Relaxed structures: CdHg3Se2Te2

In CdHg3Se2Te2, one Te atom in 8 was replaced by Sb or Bi. All runs used one cell of 32 atoms, in which the atoms and the lattice relaxed.

Sb substituting for Te in CdHg3Se2Te2 (Cmm2), 1 in 8, relaxed in PBE (VASP):
32
Lattice="-9.0969 0.0035 -6.4796 9.0969 0.0035 -6.4796 0 -9.0971 6.4847" pbc="T T T"
Cd -0.004 -0.008 -12.795
Te 0.02 -2.226 -8.117
Hg -0.002 -4.527 -6.465
Hg 4.548 -0.118 -6.514
Hg -4.548 0 -6.438
Cd -4.548 -4.554 -6.301
Cd 4.548 -4.573 -6.251
Cd 0.004 -0.012 -6.315
Se -2.254 -4.525 -4.879
Se 2.244 -4.547 -4.846
Hg 2.264 -2.239 -3.351
Hg 6.833 -2.239 -3.351
Hg -2.274 -6.785 -3.349
Hg 2.273 -6.824 -3.312
Hg -6.682 -2.242 -3.294
Hg -2.415 -2.242 -3.294
Te -0.012 -6.861 -1.609
Te -4.548 -6.784 -1.618
Te 4.548 -6.798 -1.603
Sb -4.548 -2.401 -1.567
Te 4.548 -2.314 -1.624
Te -0.02 -2.23 -1.638
Hg 0.002 -4.531 0.015
Se -6.814 -9.086 1.609
Se -2.283 -9.086 1.609
Se 2.287 -9.072 1.611
Se 6.81 -9.072 1.611
Se -2.244 -4.55 1.634
Se 2.254 -4.529 1.6
Hg 2.274 -6.788 3.13
Hg -2.273 -6.827 3.167
Te 0.012 -6.864 4.871

Bi substituting for Te in CdHg3Se2Te2 (Cmm2), 1 in 8, relaxed in PBE (VASP):
32
Lattice="-9.0962 0.0116 -6.5207 9.0962 0.0116 -6.5207 0 -9.1085 6.5372" pbc="T T T"
Cd -0.014 0.006 -12.878
Te 0.048 -2.22 -8.159
Hg -0.002 -4.528 -6.515
Hg 4.548 -0.092 -6.512
Cd -4.548 -4.56 -6.352
Cd 0.014 -0.005 -6.357
Cd 4.548 -4.661 -6.159
Se -2.278 -9.065 -4.869
Se -2.253 -4.53 -4.926
Se 2.218 -4.539 -4.841
Se 6.878 -4.539 -4.841
Hg -2.266 -6.77 -3.367
Hg -6.704 -2.206 -3.395
Hg -2.393 -2.206 -3.395
Hg 2.262 -6.82 -3.309
Hg 2.249 -2.221 -3.338
Hg 6.847 -2.221 -3.338
Te -0.018 -6.871 -1.608
Te -4.548 -6.754 -1.631
Te 4.548 -6.813 -1.613
Bi -4.548 -2.471 -1.561
Te 4.548 -2.318 -1.631
Te -0.048 -2.231 -1.638
Hg -4.548 -9.087 0.016
Hg 0.002 -4.539 0.006
Se -6.811 -9.061 1.6
Se -2.285 -9.061 1.6
Se 2.253 -4.541 1.595
Se 2.278 -9.077 1.652
Hg -2.262 -6.831 3.212
Hg 2.266 -6.781 3.154
Te 0.018 -6.883 4.912
